Relaxed structures: ZrPtSi2

One point defect at a time was put into ZrPtSi2: Si vacancy (next to 4 Pt, 3 Si and 3 Zr); Pt-on-Zr antisite; Pt vacancy. The perfect cell has 32 atoms. Its lattice was held, and the atoms relaxed.

A neutral Si vacancy (next to 4 Pt, 3 Si and 3 Zr) in ZrPtSi2 (Pmn21), 32-atom cell, relaxed in PBEsol (VASP):
31
Lattice="8.1286 0 0 -4.0643 -5.7504 -5.2958 4.0643 5.7504 -5.2958" pbc="T T T"
Pt 2.032 0.58 -8.777
Pt 6.096 0.594 -8.728
Si 0.015 -0.834 -8.597
Si 4.049 -0.834 -8.597
Zr 0.069 -3.392 -7.226
Zr 3.995 -3.392 -7.226
Si 6.096 -1.555 -7.159
Zr 4.105 2.321 -7.224
Zr 8.088 2.321 -7.224
Si 2.032 -1.33 -7.115
Si -2.032 -4.86 -6.063
Si 2.032 -4.93 -6.032
Pt -0.035 -0.612 -6.024
Pt 4.1 -0.612 -6.024
Si 6.096 0.879 -5.982
Si 0.002 -4.22 -4.576
Si 4.062 -4.22 -4.576
Zr 2.032 -2.34 -4.557
Si 3.94 1.481 -4.634
Si 8.253 1.481 -4.634
Zr 6.096 -2.364 -4.53
Zr 6.096 3.391 -4.538
Zr 10.161 3.462 -4.508
Pt 6.096 0.633 -3.468
Si -0.014 -0.845 -3.382
Si 4.079 -0.845 -3.382
Pt 2.032 0.588 -3.314
Si 2.032 -1.57 -1.902
Si 6.096 -1.648 -1.869
Pt 0.008 -0.598 -0.788
Pt 4.056 -0.598 -0.788

A neutral Pt-on-Zr antisite in ZrPtSi2 (Pmn21), 32-atom cell, relaxed in PBEsol (VASP):
32
Lattice="8.1286 0 0 -4.0643 -5.7504 -5.2958 4.0643 5.7504 -5.2958" pbc="T T T"
Si 0 -0.914 -8.679
Si 4.064 -0.904 -8.646
Pt 2.023 0.593 -8.645
Pt 6.106 0.593 -8.645
Pt 8.129 2.775 -7.841
Zr 0 -3.402 -7.198
Zr 4.064 -3.399 -7.196
Si 2.034 -1.51 -7.181
Si 6.095 -1.51 -7.181
Zr 4.064 2.336 -7.172
Pt 0 -0.598 -6.091
Si 1.944 0.976 -6.109
Si 6.185 0.976 -6.109
Si -2.034 -4.9 -5.997
Si 2.034 -4.9 -5.997
Pt 4.064 -0.583 -6.008
Si 4.064 -4.22 -4.561
Zr 1.917 -2.345 -4.562
Zr 6.211 -2.345 -4.562
Si 8.129 1.419 -4.554
Si 4.064 1.507 -4.551
Si 0 -4.254 -4.526
Zr 6.109 3.34 -4.535
Zr 10.148 3.34 -4.535
Si 4.064 -0.8 -3.541
Pt 2.055 0.541 -3.274
Pt 6.073 0.541 -3.274
Si 0 -0.85 -3.234
Si 2.076 -1.643 -1.863
Si 6.052 -1.643 -1.863
Pt 0 -0.605 -0.685
Pt 4.064 -0.614 -0.652

A neutral Pt vacancy in ZrPtSi2 (Pmn21), 32-atom cell, relaxed in PBEsol (VASP):
31
Lattice="8.1286 0 0 -4.0643 -5.7504 -5.2958 4.0643 5.7504 -5.2958" pbc="T T T"
Si 0.066 -0.799 -8.693
Si 3.999 -0.799 -8.693
Pt 6.096 0.616 -8.658
Si 2.032 -1.544 -7.277
Zr 0.043 -3.431 -7.222
Zr 4.021 -3.431 -7.222
Si 6.096 -1.556 -7.24
Zr 4.026 2.337 -7.215
Zr 8.167 2.337 -7.215
Si -2.032 -4.824 -6.077
Pt 0.05 -0.596 -6.139
Pt 4.014 -0.596 -6.139
Si 6.096 0.841 -6.011
Si 2.032 0.883 -5.976
Si 2.032 -4.921 -5.938
Zr 2.032 -2.347 -4.591
Zr 6.096 -2.308 -4.602
Si 4.059 1.528 -4.552
Si 8.134 1.528 -4.552
Zr 6.096 3.359 -4.564
Zr 10.161 3.431 -4.554
Si -0.096 -4.233 -4.513
Si 4.16 -4.233 -4.513
Pt 2.032 0.597 -3.4
Pt 6.096 0.554 -3.416
Si 0.013 -0.872 -3.343
Si 4.052 -0.872 -3.343
Si 2.032 -1.583 -1.896
Si 6.096 -1.503 -1.881
Pt 0.064 -0.582 -0.678
Pt 4 -0.582 -0.678
